Crystal record: SrCdVO4 (I4mm)

This crystal was derived from SrCaVO4 (I4mm; itself made from Sr2VO4 by substitution) by replacing Ca by Zn, then replacing Zn by Cd.

How was it computed?
Structure relaxed by PBE in a DFT program. Also run on that structure: r2SCAN. Relaxed separately: the machine-learned potential PET-OMat-S.

Computing times, on virtual CPUs of a shared Intel Xeon (Granite Rapids) server
Method | k-points | One run
PBE | 11×11×11 | 2.9 min on 2 CPUs
r2SCAN | 11×11×11 | 4.3 min on 2 CPUs
PET-OMat-S | n/a | under 1 s on 1 CPU
One run is the wall time to compute the 7-atom cell from scratch, at fixed geometry with those k-points, plus any analysis of its bands, orbitals and charges, which differs between methods.

A machine-learned potential finds that this structure, once disturbed, distorts and gains at least 37 meV per atom. The density of states is a broadened average over interpolated bands, and can be 20% or more from the value at the Fermi level itself. PBE often misses the gap of magnetic compounds like this one. Bulk SrCdVO4 was computed with parallel spins. At its relaxed geometry under PBE, the lower of two antiparallel starts ends within 15 meV per magnetic atom, so the true order is left open.

Where are the atoms?
The crystal is tetragonal, I4mm (No. 107), with a = 3.771 Å, c = 12.528 Å. Its sites are O 2a (0, 0, 0.1570), 2a (0, 0, 0.8328), 4b (0, 1/2, 0.5000); Cd 2a (0, 0, 0.6549); V 2a (0, 0, 0.0043); Sr 2a (0, 0, 0.3511).

What does the calculation predict?
Method | Formation energy (eV/atom) | Spin moment per atom (μB) | Volume per atom (Å³) | Density of states at E_F (states/eV per atom)
PBE | −2.104 | 0.12 | 12.73 | 0.34
PET-OMat-S | n/a | n/a | 13.20 | n/a
r2SCAN | n/a | 0.14 | n/a | 0.27

It has no band gap in PBE, and the states at the Fermi level are mainly V d.

What is known of its stability?
At 0 K, PET-OMat-S finds it unstable, with imaginary vibration at the zone centre (down to 67i cm⁻¹).